Relaxed structures: Ge3Si

One point defect at a time was put into Ge3Si: Si vacancy; Ge vacancy (next to 3 Ge and 1 Si). The perfect cell has 32 atoms. Its lattice was held, and the atoms relaxed.

Ge3Si (Pmmn), relaxed in r2SCAN:
{"group": "Pmmn", "origin": 2, "cell": {"a": 3.97, "b": 7.939, "c": 5.595}, "sites": [["Ge", "2a", 0.25, 0.25, 0.1168], ["Ge", "4e", 0.25, 0.5019, 0.3722], ["Si", "2b", 0.25, 0.75, 0.1275]]}

A neutral Si vacancy in Ge3Si (Pmmn), 32-atom cell, relaxed in r2SCAN:
{"group": "Fmm2", "cell": {"a": 15.878, "b": 15.88, "c": 11.19}, "sites": [["Ge", "8b", 0.25, 0.25, 0.0669], ["Ge", "8c", 0, 0.1202, 0.1703], ["Ge", "8c", 0, 0.1242, 0.6861], ["Ge", "8d", 0.1148, 0, 0.9547], ["Ge", "8d", 0.1235, 0, 0.4357], ["Ge", "8d", 0.2498, 0, 0.0658], ["Ge", "16e", 0.1232, 0.2494, 0.4374], ["Ge", "16e", 0.1242, 0.1239, 0.3058], ["Ge", "16e", 0.1245, 0.1224, 0.8162], ["Si", "4a", 0, 0, 0.5611], ["Si", "8c", 0, 0.249, 0.5609], ["Si", "16e", 0.2489, 0.1237, 0.6898]]}

A neutral Si vacancy in Ge3Si (Pmmn), 32-atom cell, relaxed in PBEsol:
{"group": "Fmm2", "cell": {"a": 15.877, "b": 15.879, "c": 11.172}, "sites": [["Ge", "8b", 0.25, 0.25, 0.0672], ["Ge", "8c", 0, 0.1164, 0.1641], ["Ge", "8c", 0, 0.1242, 0.6868], ["Ge", "8d", 0.1105, 0, 0.961], ["Ge", "8d", 0.1235, 0, 0.4349], ["Ge", "8d", 0.2493, 0, 0.0652], ["Ge", "16e", 0.1229, 0.2491, 0.4369], ["Ge", "16e", 0.1233, 0.1237, 0.304], ["Ge", "16e", 0.1243, 0.1213, 0.818], ["Si", "4a", 0, 0, 0.5611], ["Si", "8c", 0, 0.2492, 0.5612], ["Si", "16e", 0.2485, 0.1234, 0.6903]]}

A neutral Ge vacancy (next to 3 Ge and 1 Si) in Ge3Si (Pmmn), 32-atom cell, relaxed in r2SCAN:
31
Lattice="0 7.9388 5.595 0 -7.9388 5.595 7.9398 0 5.595" pbc="T T T"
Ge 0.016 2.047 3.51
Si 0.016 -3.957 4.837
Ge 0.005 -0.018 4.892
Ge 3.965 -0.018 4.892
Si 0.021 3.98 4.929
Ge 1.985 -3.616 6.212
Si 1.985 -0.297 6.24
Si 5.909 -0.015 6.31
Ge 1.985 3.861 6.315
Ge 1.985 -5.75 7.652
Ge 5.718 -1.973 7.693
Ge 1.985 1.739 7.672
Ge 5.952 1.97 7.678
Ge 1.985 5.973 7.681
Ge 7.827 -2.005 9.049
Ge 4.083 5.934 9.049
Ge 3.953 -5.892 9.105
Ge 0.376 -1.999 9.149
Ge 3.593 -1.998 9.149
Ge 0.016 1.951 9.116
Ge 3.954 1.951 9.116
Si 3.953 3.982 10.432
Si 3.949 -3.959 10.524
Ge 0.014 -0.017 10.589
Ge 3.956 -0.017 10.589
Ge 6 -3.954 11.836
Ge 5.909 3.985 11.836
Si 6 -0.015 11.905
Si 1.985 0.102 11.963
Ge 6.192 -1.973 13.288
Ge 5.957 1.97 13.273

A neutral Ge vacancy (next to 3 Ge and 1 Si) in Ge3Si (Pmmn), 32-atom cell, relaxed in PBEsol:
31
Lattice="0 7.9385 5.5859 0 -7.9385 5.5859 7.9393 0 5.5859" pbc="T T T"
Ge 0.023 2.048 3.51
Si 0.036 -3.955 4.837
Ge 0.026 -0.024 4.898
Ge 3.944 -0.024 4.898
Si 0.023 3.998 4.909
Ge 1.985 -3.52 6.242
Si 1.985 -0.398 6.28
Si 5.906 -0.017 6.299
Ge 1.985 3.848 6.304
Ge 1.985 -5.72 7.626
Ge 1.985 1.702 7.646
Ge 5.697 -1.973 7.688
Ge 5.953 1.971 7.667
Ge 1.985 5.97 7.666
Ge 7.816 -2.004 9.032
Ge 4.093 5.935 9.032
Ge 3.947 -5.891 9.096
Ge 0.444 -1.995 9.088
Ge 3.526 -1.995 9.088
Ge 0.026 1.95 9.106
Ge 3.943 1.95 9.106
Si 3.934 3.983 10.422
Si 3.946 -3.941 10.495
Ge 0.014 -0.038 10.566
Ge 3.956 -0.038 10.566
Ge 6 -3.945 11.809
Ge 5.909 3.994 11.809
Si 6.003 -0.017 11.885
Si 1.985 0.118 11.945
Ge 6.212 -1.973 13.274
Ge 5.956 1.971 13.253
